Crystal record: AgScOS (P3m1)

This crystal was derived from AgInOS (P3m1; itself made from ZnO by substitution) by replacing In by Sc.

VASP relaxed the cell in PBEsol, with PBE PAW potentials (O, S, Sc_sv, Ag), a 520 eV cutoff, Gaussian smearing of 0.1 eV. A copy was also relaxed with the machine-learned potential MACE-MPA-0.

Computing times, on virtual CPUs of a shared server
Method | k-points | One run
PBEsol (VASP) | 12×12×6 | 83 s on 1 CPU
r2SCAN (VASP) | 12×12×6 | 4.4 min on 1 CPU
MACE-MPA-0 | n/a | under 1 s on 1 CPU
One run is the wall time to compute the 4-atom cell from scratch, at fixed geometry with those k-points, plus any analysis of its bands, orbitals and charges, which differs between methods.

A machine-learned potential finds that this structure, once disturbed, distorts and gains at least 165 meV per atom. The formation energy's elemental references include the S8 molecule.

data_AgScOS
_symmetry_space_group_name_H-M 'P3m1'
_symmetry_Int_Tables_number 156
_cell_length_a 3.628
_cell_length_b 3.628
_cell_length_c 6.121
_cell_angle_alpha 90
_cell_angle_beta 90
_cell_angle_gamma 120
loop_
_atom_site_label
_atom_site_fract_x
_atom_site_fract_y
_atom_site_fract_z
O1 0 0 0.4197
S1 0.3333 0.6667 0.8379
Ag1 0 0 0.0466
Sc1 0.3333 0.6667 0.4565

Sc has 3 O at 2.11 and 1 S at 2.33 Å; Ag has 1 O at 2.28 and 3 S at 2.45 Å.

At 0 K, MACE-MPA-0 finds it unstable, with imaginary vibration in a supercell of 32 atoms (down to 59i cm⁻¹).

Method | Formation energy (eV/atom) | Volume per atom (Å³) | Bulk modulus (GPa)
PBEsol | −1.517 | 17.44 | n/a
MACE-MPA-0 | −1.520 | 18.47 | 71

It has no band gap in PBEsol.